Crystal record: TiMo3Al2C2 (P3m1)

The starting structure is that of TiCr3Al2C2 (P3m1), with Cr replaced by Mo.

We optimised the atoms and lattice with plane-wave PBEsol in Quantum ESPRESSO, keeping the symmetry. For comparison we relaxed it with the machine-learned potential MACE-MPA-0.

Computing times, on virtual CPUs of a shared server
Method | k-points | One run
PBEsol (Quantum ESPRESSO) | 14×14×3 | 2.8 min on 8 CPUs
r2SCAN+rVV10 (VASP) | 14×14×3 | not given
MACE-MPA-0 | n/a | under 1 s on 1 CPU
One run is the wall time to compute the 8-atom cell from scratch, at fixed geometry with those k-points, plus any analysis of its bands, orbitals and charges, which differs between methods.

The density of states is a broadened average over interpolated bands, and can be 20% or more from the value at the Fermi level itself. The formation energy's elemental references include diamond-cubic C. A review of the runs doubts the density of states, as the k-mesh, or the interpolation on it, may be too coarse.

data_TiMo3Al2C2
_symmetry_space_group_name_H-M 'P3m1'
_symmetry_Int_Tables_number 156
_cell_length_a 3
_cell_length_b 3
_cell_length_c 13.418
_cell_angle_alpha 90
_cell_angle_beta 90
_cell_angle_gamma 120
loop_
_atom_site_label
_atom_site_fract_x
_atom_site_fract_y
_atom_site_fract_z
C1 0.6667 0.3333 0.4998
C2 0.6667 0.3333 0.0006
Al1 0.3333 0.6667 0.2493
Al2 0 0 0.7523
Ti1 0.3333 0.6667 0.5851
Mo1 0 0 0.4115
Mo2 0 0 0.0894
Mo3 0.3333 0.6667 0.912

At 0 K, MACE-MPA-0 finds no imaginary vibration in a supercell of 32 atoms.

Method | Formation energy (eV/atom) | Volume per atom (Å³) | Bulk modulus (GPa) | Density of states at E_F (states/eV per atom)
PBEsol | −0.403 | 13.07 | n/a | 0.37
MACE-MPA-0 | −0.357 | 13.31 | 190 | n/a

It has no band gap in PBEsol, and the states at the Fermi level are mainly Mo d.